Relaxed structures: Si8C7Ge

One point defect at a time was put into Si8C7Ge: Si-on-C antisite (site 1 of 2); C-on-Si antisite (4-fold site); C interstitial. The perfect cell has 64 atoms. Its lattice was held, and the atoms relaxed.

Si8C7Ge (F-43m), relaxed in r2SCAN+rVV10:
{"group": "F-43m", "cell": {"a": 9.019}, "sites": [["C", "4c", 0.25, 0.25, 0.25], ["C", "24f", 0, 0, 0.2504], ["Ge", "4d", 0.25, 0.25, 0.75], ["Si", "16e", 0.113, 0.113, 0.613], ["Si", "16e", 0.1254, 0.1254, 0.1254]]}

A neutral Si-on-C antisite (site 1 of 2) in Si8C7Ge (F-43m), 64-atom cell, relaxed in r2SCAN:
{"group": "Cmm2", "cell": {"a": 12.772, "b": 12.772, "c": 9.031}, "sites": [["C", "2a", 0, 0, 0.2502], ["C", "2a", 0, 0, 0.7491], ["C", "2b", 0, 0.5, 0.749], ["C", "4c", 0.25, 0.25, 0.2493], ["C", "4c", 0.25, 0.25, 0.7501], ["C", "4d", 0.2495, 0, 0.75], ["C", "4e", 0, 0.2441, 0.2492], ["C", "8f", 0.1252, 0.1241, 0.4991], ["C", "8f", 0.1258, 0.1241, 0.0004], ["C", "8f", 0.1272, 0.3709, 0.9934], ["C", "8f", 0.1275, 0.371, 0.5081], ["Ge", "4d", 0.2487, 0.5, 0.2481], ["Ge", "4e", 0, 0.2476, 0.7502], ["Si", "2b", 0, 0.5, 0.2481], ["Si", "4d", 0.1135, 0, 0.3849], ["Si", "4d", 0.1255, 0, 0.8746], ["Si", "4d", 0.1256, 0.5, 0.8731], ["Si", "4d", 0.1269, 0.5, 0.412], ["Si", "4e", 0, 0.1123, 0.6113], ["Si", "4e", 0, 0.1222, 0.1258], ["Si", "4e", 0, 0.3576, 0.1079], ["Si", "4e", 0, 0.3853, 0.6154], ["Si", "8f", 0.1251, 0.2488, 0.3745], ["Si", "8f", 0.1383, 0.2472, 0.884], ["Si", "8f", 0.2486, 0.1263, 0.628], ["Si", "8f", 0.2491, 0.3625, 0.1124]]}

A neutral Si-on-C antisite (site 1 of 2) in Si8C7Ge (F-43m), 64-atom cell, relaxed in PBEsol:
{"group": "Cmm2", "cell": {"a": 12.752, "b": 12.752, "c": 9.017}, "sites": [["C", "2a", 0, 0, 0.2496], ["C", "2a", 0, 0, 0.7496], ["C", "2b", 0, 0.5, 0.7499], ["C", "4c", 0.25, 0.25, 0.2499], ["C", "4c", 0.25, 0.25, 0.7494], ["C", "4d", 0.2495, 0, 0.7499], ["C", "4e", 0, 0.244, 0.2494], ["C", "8f", 0.1257, 0.1236, 0.0009], ["C", "8f", 0.1259, 0.1243, 0.4986], ["C", "8f", 0.1271, 0.3711, 0.9926], ["C", "8f", 0.1273, 0.3702, 0.5087], ["Ge", "4d", 0.2451, 0.5, 0.247], ["Ge", "4e", 0, 0.2464, 0.7505], ["Si", "2b", 0, 0.5, 0.2447], ["Si", "4d", 0.1145, 0, 0.386], ["Si", "4d", 0.1254, 0.5, 0.4168], ["Si", "4d", 0.1255, 0, 0.8747], ["Si", "4d", 0.1258, 0.5, 0.8733], ["Si", "4e", 0, 0.1113, 0.6098], ["Si", "4e", 0, 0.1225, 0.1251], ["Si", "4e", 0, 0.3558, 0.1057], ["Si", "4e", 0, 0.3852, 0.6167], ["Si", "8f", 0.1249, 0.2489, 0.3746], ["Si", "8f", 0.1389, 0.2467, 0.8843], ["Si", "8f", 0.2484, 0.1263, 0.6284], ["Si", "8f", 0.2489, 0.3616, 0.1113]]}

A neutral Si-on-C antisite (site 1 of 2) in Si8C7Ge (F-43m), 64-atom cell, relaxed in r2SCAN+rVV10:
{"group": "Cmm2", "cell": {"a": 12.755, "b": 12.755, "c": 9.019}, "sites": [["C", "2a", 0, 0, 0.2502], ["C", "2a", 0, 0, 0.7492], ["C", "2b", 0, 0.5, 0.7491], ["C", "4c", 0.25, 0.25, 0.2494], ["C", "4c", 0.25, 0.25, 0.7501], ["C", "4d", 0.2495, 0, 0.7499], ["C", "4e", 0, 0.2441, 0.2492], ["C", "8f", 0.1252, 0.1241, 0.4991], ["C", "8f", 0.1258, 0.124, 0.0004], ["C", "8f", 0.1272, 0.371, 0.9934], ["C", "8f", 0.1275, 0.3708, 0.5081], ["Ge", "4d", 0.2485, 0.5, 0.2481], ["Ge", "4e", 0, 0.2476, 0.7502], ["Si", "2b", 0, 0.5, 0.248], ["Si", "4d", 0.1135, 0, 0.3848], ["Si", "4d", 0.1255, 0, 0.8746], ["Si", "4d", 0.1256, 0.5, 0.8732], ["Si", "4d", 0.1268, 0.5, 0.4123], ["Si", "4e", 0, 0.1122, 0.6112], ["Si", "4e", 0, 0.1222, 0.1258], ["Si", "4e", 0, 0.3575, 0.1078], ["Si", "4e", 0, 0.3853, 0.6154], ["Si", "8f", 0.1251, 0.2488, 0.3745], ["Si", "8f", 0.1383, 0.2472, 0.884], ["Si", "8f", 0.2486, 0.1263, 0.628], ["Si", "8f", 0.2491, 0.3625, 0.1123]]}

A neutral C-on-Si antisite (4-fold site) in Si8C7Ge (F-43m), 64-atom cell, relaxed in r2SCAN:
{"group": "R3m", "cell": {"a": 12.772, "c": 15.642}, "sites": [["C", "3a", 0, 0, 0.7624], ["C", "3a", 0, 0, 0.8736], ["C", "9b", 0.0015, 0.5007, 0.7488], ["C", "9b", 0.0752, 0.1503, 0.9122], ["C", "9b", 0.0832, 0.1664, 0.4168], ["C", "9b", 0.1652, 0.0826, 0.5843], ["C", "9b", 0.1669, 0.0835, 0.0839], ["C", "18c", 0.0001, 0.25, 0.7501], ["C", "18c", 0.0834, 0.4141, 0.9164], ["Ge", "3a", 0, 0, 0.2499], ["Ge", "9b", 0.0008, 0.5004, 0.2507], ["Si", "3a", 0, 0, 0.3867], ["Si", "9b", 0, 0.5, 0.8745], ["Si", "9b", 0.0752, 0.1504, 0.5377], ["Si", "9b", 0.0816, 0.1632, 0.0403], ["Si", "9b", 0.1653, 0.0827, 0.7116], ["Si", "9b", 0.1668, 0.3335, 0.7207], ["Si", "9b", 0.1832, 0.0916, 0.2045], ["Si", "18c", 0.0145, 0.2528, 0.8702], ["Si", "18c", 0.0835, 0.4158, 0.0416]]}

A neutral C-on-Si antisite (4-fold site) in Si8C7Ge (F-43m), 64-atom cell, relaxed in PBEsol:
{"group": "R3m", "cell": {"a": 12.752, "c": 15.618}, "sites": [["C", "3a", 0, 0, 0.7638], ["C", "3a", 0, 0, 0.8739], ["C", "9b", 0.0017, 0.5008, 0.7486], ["C", "9b", 0.0738, 0.1475, 0.9117], ["C", "9b", 0.0834, 0.1668, 0.4166], ["C", "9b", 0.1654, 0.0827, 0.5845], ["C", "9b", 0.1666, 0.0833, 0.0838], ["C", "18c", 0.0832, 0.4138, 0.9165], ["C", "18c", 0.0835, 0.4166, 0.4166], ["Ge", "3a", 0, 0, 0.2499], ["Ge", "9b", 0.0011, 0.5005, 0.251], ["Si", "3a", 0, 0, 0.3871], ["Si", "9b", 0.0001, 0.5, 0.8745], ["Si", "9b", 0.075, 0.1499, 0.5375], ["Si", "9b", 0.0815, 0.1629, 0.0399], ["Si", "9b", 0.165, 0.0825, 0.7117], ["Si", "9b", 0.1668, 0.3335, 0.7213], ["Si", "9b", 0.1837, 0.0918, 0.2044], ["Si", "18c", 0.015, 0.2523, 0.8702], ["Si", "18c", 0.0834, 0.4158, 0.0415]]}

A neutral C-on-Si antisite (4-fold site) in Si8C7Ge (F-43m), 64-atom cell, relaxed in r2SCAN+rVV10:
{"group": "R3m", "cell": {"a": 12.755, "c": 15.622}, "sites": [["C", "3a", 0, 0, 0.7625], ["C", "3a", 0, 0, 0.8737], ["C", "9b", 0.0015, 0.5007, 0.7488], ["C", "9b", 0.075, 0.1501, 0.9122], ["C", "9b", 0.0833, 0.1665, 0.4167], ["C", "9b", 0.1652, 0.0826, 0.5843], ["C", "9b", 0.1669, 0.0834, 0.0839], ["C", "18c", 0, 0.25, 0.75], ["C", "18c", 0.0834, 0.414, 0.9164], ["Ge", "3a", 0, 0, 0.2499], ["Ge", "9b", 0.0009, 0.5004, 0.2507], ["Si", "3a", 0, 0, 0.3867], ["Si", "9b", 0, 0.5, 0.8745], ["Si", "9b", 0.0752, 0.1504, 0.5377], ["Si", "9b", 0.0816, 0.1632, 0.0402], ["Si", "9b", 0.1653, 0.0826, 0.7116], ["Si", "9b", 0.1668, 0.3335, 0.7207], ["Si", "9b", 0.1832, 0.0916, 0.2045], ["Si", "18c", 0.0146, 0.2527, 0.8702], ["Si", "18c", 0.0834, 0.4158, 0.0416]]}

A neutral C interstitial in Si8C7Ge (F-43m), 64-atom cell, spin-polarized, relaxed in r2SCAN:
{"group": "Cmm2", "cell": {"a": 12.772, "b": 12.772, "c": 9.031}, "sites": [["C", "2a", 0, 0, 0.2512], ["C", "2a", 0, 0, 0.6801], ["C", "2a", 0, 0, 0.8345], ["C", "2b", 0, 0.5, 0.2503], ["C", "2b", 0, 0.5, 0.7521], ["C", "4c", 0.25, 0.25, 0.2529], ["C", "4c", 0.25, 0.25, 0.7508], ["C", "4d", 0.2477, 0.5, 0.2515], ["C", "4e", 0, 0.247, 0.7495], ["C", "8f", 0.1247, 0.3755, 0.9992], ["C", "8f", 0.1259, 0.3758, 0.5033], ["C", "8f", 0.1283, 0.1291, 0.4925], ["C", "8f", 0.129, 0.1294, 0.0141], ["Ge", "4d", 0.2419, 0, 0.7512], ["Ge", "4e", 0, 0.2542, 0.2529], ["Si", "4d", 0.1161, 0.5, 0.884], ["Si", "4d", 0.1244, 0, 0.921], ["Si", "4d", 0.1249, 0.5, 0.377], ["Si", "4d", 0.1275, 0, 0.3732], ["Si", "4e", 0, 0.1159, 0.1201], ["Si", "4e", 0, 0.1327, 0.6033], ["Si", "4e", 0, 0.3746, 0.6276], ["Si", "4e", 0, 0.3879, 0.1113], ["Si", "8f", 0.1251, 0.2489, 0.8762], ["Si", "8f", 0.1384, 0.2531, 0.3857], ["Si", "8f", 0.2472, 0.3732, 0.131], ["Si", "8f", 0.2487, 0.1371, 0.6146]]}

A neutral C interstitial in Si8C7Ge (F-43m), 64-atom cell, spin-polarized, relaxed in PBEsol:
{"group": "Cmm2", "cell": {"a": 12.752, "b": 12.752, "c": 9.017}, "sites": [["C", "2a", 0, 0, 0.2518], ["C", "2a", 0, 0, 0.6816], ["C", "2a", 0, 0, 0.8339], ["C", "2b", 0, 0.5, 0.2506], ["C", "2b", 0, 0.5, 0.7515], ["C", "4c", 0.25, 0.25, 0.2524], ["C", "4c", 0.25, 0.25, 0.7514], ["C", "4d", 0.2477, 0.5, 0.2513], ["C", "4e", 0, 0.2471, 0.7494], ["C", "8f", 0.1252, 0.3753, 0.9987], ["C", "8f", 0.1257, 0.3762, 0.5036], ["C", "8f", 0.128, 0.1285, 0.4923], ["C", "8f", 0.1288, 0.13, 0.0146], ["Ge", "4d", 0.2411, 0, 0.7507], ["Ge", "4e", 0, 0.2549, 0.2532], ["Si", "4d", 0.116, 0.5, 0.8838], ["Si", "4d", 0.1246, 0.5, 0.3771], ["Si", "4d", 0.1249, 0, 0.9229], ["Si", "4d", 0.1272, 0, 0.3731], ["Si", "4e", 0, 0.1157, 0.1202], ["Si", "4e", 0, 0.1336, 0.603], ["Si", "4e", 0, 0.375, 0.6274], ["Si", "4e", 0, 0.3887, 0.1098], ["Si", "8f", 0.1252, 0.2489, 0.8762], ["Si", "8f", 0.139, 0.2534, 0.3864], ["Si", "8f", 0.2468, 0.373, 0.1309], ["Si", "8f", 0.2487, 0.1378, 0.6138]]}

A neutral C interstitial in Si8C7Ge (F-43m), 64-atom cell, spin-polarized, relaxed in r2SCAN+rVV10:
{"group": "Cmm2", "cell": {"a": 12.755, "b": 12.755, "c": 9.019}, "sites": [["C", "2a", 0, 0, 0.2513], ["C", "2a", 0, 0, 0.6801], ["C", "2a", 0, 0, 0.8346], ["C", "2b", 0, 0.5, 0.2504], ["C", "2b", 0, 0.5, 0.752], ["C", "4c", 0.25, 0.25, 0.2529], ["C", "4c", 0.25, 0.25, 0.751], ["C", "4d", 0.2477, 0.5, 0.2515], ["C", "4e", 0, 0.247, 0.7495], ["C", "8f", 0.1248, 0.3755, 0.9991], ["C", "8f", 0.1259, 0.3758, 0.5034], ["C", "8f", 0.1282, 0.129, 0.4924], ["C", "8f", 0.1291, 0.1295, 0.0142], ["Ge", "4d", 0.2418, 0, 0.7511], ["Ge", "4e", 0, 0.2543, 0.2529], ["Si", "4d", 0.1162, 0.5, 0.8839], ["Si", "4d", 0.1245, 0, 0.9212], ["Si", "4d", 0.1249, 0.5, 0.377], ["Si", "4d", 0.1275, 0, 0.3732], ["Si", "4e", 0, 0.1159, 0.1201], ["Si", "4e", 0, 0.1328, 0.6033], ["Si", "4e", 0, 0.3746, 0.6277], ["Si", "4e", 0, 0.388, 0.1111], ["Si", "8f", 0.1251, 0.2488, 0.8762], ["Si", "8f", 0.1384, 0.2532, 0.3857], ["Si", "8f", 0.2471, 0.3731, 0.131], ["Si", "8f", 0.2486, 0.1372, 0.6145]]}
